Relaxed structures: TaNb2P3

Shear strain was applied to TaNb2P3 between [001] and [010]. The strain is the decrease of the right angle between them, in hundredths of a radian. Indices refer to the conventional cell of the ordered crystal (Cm). On the tetragonal axes of the simpler crystal in which Nb and Ta aren't told apart, [001] is of the type <100> and [010] is of the type <100>. Only the atoms relaxed in the strained cells.

TaNb2P3 (Cm), +1.5% shear strain between [001] and [010], relaxed in PBEsol (VASP):
12
Lattice="1.6447 -1.6438 5.6482 1.6696 1.6687 5.6482 -9.9514 -0.0746 0.0003" pbc="T T T"
P -6.635 -0.049 0.936
P -3.317 -0.025 0.936
P -0.001 0 0.927
Nb -8.296 -0.062 2.824
Ta -4.978 -0.037 2.826
Nb -1.654 -0.012 2.825
Nb -6.631 -0.049 5.646
Nb -0.005 0 5.648
Ta -3.321 -0.025 5.652
P -4.982 -0.037 9.403
P -1.657 -0.013 9.409
P 1.657 0.012 9.404

TaNb2P3 (Cm), +3% shear strain between [001] and [010], relaxed in PBEsol (VASP):
12
Lattice="1.6323 -1.6314 5.6482 1.682 1.6811 5.6482 -9.9514 -0.1493 0.0003" pbc="T T T"
P -6.635 -0.098 0.937
P -3.317 -0.051 0.936
P -0.001 0 0.928
Nb -8.296 -0.124 2.823
Ta -4.978 -0.075 2.825
Nb -1.654 -0.025 2.824
Nb -6.631 -0.099 5.646
Nb -0.005 -0.001 5.648
Ta -3.321 -0.05 5.651
P -4.982 -0.074 9.404
P -1.657 -0.026 9.409
P 1.657 0.025 9.404

TaNb2P3 (Cm), +4.5% shear strain between [001] and [010], relaxed in PBEsol (VASP):
12
Lattice="1.6199 -1.619 5.6482 1.6944 1.6936 5.6482 -9.9514 -0.2239 0.0003" pbc="T T T"
P -6.635 -0.147 0.938
P -3.317 -0.076 0.938
P -0.001 0 0.929
Nb -8.296 -0.187 2.822
Ta -4.978 -0.112 2.824
Nb -1.654 -0.037 2.823
Nb -6.631 -0.148 5.645
Nb -0.005 -0.001 5.647
Ta -3.321 -0.075 5.65
P -4.982 -0.11 9.405
P -1.657 -0.038 9.411
P 1.658 0.037 9.405
